CsLi3S2 (P-3m1)

This crystal was built from CsCu3S2 (P-3m1) by replacing Cu by Li.

How was it computed?
The geometry is from r2SCAN (VASP, 520 eV cutoff) under symmetry constraints. Single-point runs followed with the hybrid HSE06 (PySCF). Values from PBE (GPAW) and the machine-learned potential PET-OMAD-S follow a separate relaxation.

Computing times, on virtual CPUs of a shared server
Method | k-points | One run
r2SCAN (VASP) | 5×5×4 | not given
r2SCAN (GPAW) | 5×5×4 | 70 s on 2 CPUs
PBE (GPAW) | 5×5×4 | 54 s on 2 CPUs
MS2 (GPAW) | 5×5×4 | 67 s on 2 CPUs
HSE06 (PySCF) | 3×3×2 | not given
PET-OMAD-S | n/a | under 1 s on 1 CPU
One run is the wall time to compute the 6-atom cell from scratch, at fixed geometry with those k-points, plus any analysis of its bands, orbitals and charges, which differs between methods.

The formation energy's elemental references include the S8 molecule.

Where are the atoms?
The crystal is trigonal (P-3m1). Its primitive cell in JSON:
{"lattice_angstrom": [[5.0976, 0.0, -2.9431], [-5.0976, 0.0, -2.9431], [0.0, 6.5122, 0.0]], "species": ["S", "S", "Li", "Li", "Li", "Cs"], "fractional": [[0.6667, 0.3333, 0.7793], [0.3333, 0.6667, 0.2207], [0.5, 0.0, 0.0], [0.5, 0.5, 0.0], [0.0, 0.5, 0.0], [0.0, 0.0, 0.5]]}

What does the calculation predict?
Property | r2SCAN | HSE06 | PBE | PET-OMAD-S
Band gap (eV) | 3.09 | 3.56 | 2.68 | n/a
Formation energy (eV/atom) | −1.180 | n/a | −1.035 | −1.009
Volume per atom (Å³) | 32.57 | n/a | 34.00 | 31.11
Bulk modulus (GPa) | n/a | n/a | 7 | 9
Harmonic-mean electron mass (m_e) | 0.445 | n/a | 0.441 | n/a
Harmonic-mean hole mass (m_e) | 2.52 | n/a | 2.70 | n/a

In r2SCAN the gap is indirect; the valence edge is mainly S p.

What is known of its stability?
At 0 K, PBE finds it unstable, with imaginary vibration at the zone centre (down to 56i cm⁻¹).